Crystal record: Al5N3As2 (Cm)

Al5N3As2 was derived from B5N3As2 (Cm; itself made from BN by substitution) by replacing B by Al.

VASP relaxed the cell in r2SCAN, with PBE PAW potentials (N, Al, As), a 520 eV cutoff, Gaussian smearing of 0.1 eV. A copy was also relaxed with PBEsol (VASP), the machine-learned potential MACE-MPA-0 and SOGGA (VASP).

Computing times, on virtual CPUs of a shared AMD EPYC server
Method | k-points | One run
r2SCAN (VASP) | 10×10×10 | not given
r2SCAN (GPAW) | 10×10×10 | 40 min on 8 CPUs
PBEsol (VASP) | 10×10×10 | not given
SOGGA (VASP) | 10×10×10 | not given
r2SCAN+D3(BJ) (VASP) | 10×10×10 | not given
MACE-MPA-0 | n/a | under 1 s on 1 CPU
One run is the wall time to compute the 10-atom cell from scratch, at fixed geometry with those k-points, plus any analysis of its bands, orbitals and charges, which differs between methods.

SOGGA is a GGA for solids, which keeps the gradient expansion to second order. The density of states is a broadened average over interpolated bands, and can be 20% or more from the value at the Fermi level itself.

The crystal is monoclinic (Cm). Its primitive cell in extended XYZ format, in Å:
10
Lattice="1.0021 -3.2992 0 4.8956 3.2888 -0.0715 0.8453 2.0586 7.3611" pbc="T T T"
Al 0.122 0.037 0.061
Al 4.599 1.397 2.416
Al 4.029 3.026 6.211
Al 3.006 -0.889 1.166
Al 1.653 0.502 4.805
N 4.808 -0.341 1.472
N 2.008 0.61 0.344
N 5.87 3.585 6.494
As 3.912 1.188 4.755
As 1.851 -1.239 3.22

Property | r2SCAN | PBEsol | MACE-MPA-0 | SOGGA
Formation energy (eV/atom) | −0.940 | −0.804 | −0.865 | −0.738
Volume per atom (Å³) | 14.35 | 14.34 | 14.68 | 14.23
Bulk modulus (GPa) | n/a | n/a | 130 | n/a
Density of states at E_F (states/eV per atom) | 0.03 | 0.10 | n/a | 0.11

It has no band gap in r2SCAN. RPA@r2SCAN in the program VASP has no result, as it didn't converge within the allowed steps.

At 0 K, MACE-MPA-0 finds no imaginary vibration in a supercell of 80 atoms.